Crystal record: Hg6ZnSeTe6 (R3m)

The starting structure is that of HgTe (F-43m), with 1/7 of the Te replaced by Se and 1/7 of the Hg replaced by Zn in one ordered arrangement.

The geometry is from PBE (VASP, 450 eV cutoff) under symmetry constraints. Values from the machine-learned potential MACE-MPA-0 follow a separate relaxation.

Computing times, on virtual CPUs of a shared server
Method | k-points | One run
PBE (VASP) | 6×6×6 | 2.4 min on 8 CPUs
MACE-MPA-0 | n/a | under 1 s on 1 CPU
One run is the wall time to compute the 14-atom cell from scratch, at fixed geometry with those k-points, plus any analysis of its bands, orbitals and charges, which differs between methods.

Formation energy (eV/atom): PBE gives −0.197, MACE-MPA-0 gives −0.225
Bulk modulus (GPa): MACE-MPA-0 gives 37

mBJ in the program VASP has no result, as it failed a test of convergence.

At 0 K, MACE-MPA-0 finds no imaginary vibration in a supercell of 56 atoms.

data_Hg6ZnSeTe6
_symmetry_space_group_name_H-M 'R3m'
_symmetry_Int_Tables_number 160
_cell_length_a 4.624
_cell_length_b 4.624
_cell_length_c 79.239
_cell_angle_alpha 90
_cell_angle_beta 90
_cell_angle_gamma 120
loop_
_atom_site_label
_atom_site_fract_x
_atom_site_fract_y
_atom_site_fract_z
Zn1 0 0 0.1438
Se1 0 0 0.2491
Te1 0 0 0.9628
Te2 0 0 0.5359
Te3 0 0 0.82
Te4 0 0 0.1099
Te5 0 0 0.3943
Te6 0 0 0.6785
Hg1 0 0 0.9988
Hg2 0 0 0.2832
Hg3 0 0 0.5723
Hg4 0 0 0.8563
Hg5 0 0 0.4304
Hg6 0 0 0.7147

Zn has 4 Te at 2.68 to 2.78 Å.